Relaxed structures: ZrSnSe4

Sheets with different numbers of (100) layers were taken from layered ZrSnSe4, stacked as in the bulk. Indices refer to the conventional cell of the ordered crystal (P2/m). On the hexagonal axes of the simpler crystal in which Zr and Sn aren't told apart, (100) is of the type {0001}. Each sheet stands free in vacuum, and its atoms and in-plane lattice relaxed.

ZrSnSe4 (P2/m), relaxed in PBE+D3(BJ) (GPAW):
{"group": "P2/m", "cell": {"a": 5.963, "b": 3.767, "c": 6.692, "beta": 92.21}, "sites": [["Se", "2m", 0.2678, 0, 0.6662], ["Se", "2n", 0.265, 0.5, 0.1775], ["Sn", "1a", 0, 0, 0], ["Zr", "1f", 0, 0.5, 0.5]]}

ZrSnSe4 (P2/m), relaxed in optB88-vdW (CP2K):
{"group": "P2/m", "cell": {"a": 6.15, "b": 3.853, "c": 6.855, "beta": 92.06}, "sites": [["Se", "2m", 0.2602, 0, 0.6623], ["Se", "2n", 0.2592, 0.5, 0.1795], ["Sn", "1a", 0, 0, 0], ["Zr", "1f", 0, 0.5, 0.5]]}

A sheet of ZrSnSe4 (P2/m), 1 layer, relaxed in PBE+D3(BJ) (GPAW):
6
Lattice="3.722 0 0 0 6.7023 0 0 0 16.1925" pbc="T T F"
Se 0 2.276 6.483
Se 1.861 5.554 6.495
Sn 0 0 8.096
Zr 1.861 3.351 8.096
Se 1.861 1.148 9.698
Se 0 4.426 9.71

A sheet of ZrSnSe4 (P2/m), 1 layer, relaxed in optB88-vdW (CP2K):
6
Lattice="3.7991 0 0 0 6.8157 0 0 0 16.1925" pbc="T T F"
Se 0 2.342 6.474
Se 1.9 5.638 6.482
Sn 0 0 8.096
Zr 1.9 3.408 8.096
Se 1.9 1.178 9.711
Se 0 4.474 9.718

A sheet of ZrSnSe4 (P2/m), 2 layers, relaxed in PBE+D3(BJ) (GPAW):
12
Lattice="3.7263 0 0 0 6.6928 0 0 0 22.159" pbc="T T F"
Se 0 2.285 6.424
Se 1.863 5.487 6.425
Sn 0 0.007 7.96
Zr 1.863 3.312 8.103
Se 1.863 1.074 9.614
Se 0 4.41 9.654
Se 0 2.056 12.505
Se 1.863 5.393 12.545
Zr 1.863 3.155 14.056
Sn 0 6.46 14.199
Se 1.863 0.98 15.734
Se 0 4.181 15.735

A sheet of ZrSnSe4 (P2/m), 2 layers, relaxed in optB88-vdW (CP2K):
12
Lattice="3.8052 0 0 0 6.842 0 0 0 22.159" pbc="T T F"
Se 0 2.417 6.333
Se 1.903 5.585 6.311
Sn 0 0.092 7.771
Zr 1.903 3.436 8.084
Se 1.903 1.094 9.496
Se 0 4.497 9.606
Se 0 2.113 12.553
Se 1.903 5.516 12.663
Zr 1.903 3.175 14.075
Sn 0 6.519 14.388
Se 1.903 1.025 15.848
Se 0 4.194 15.826
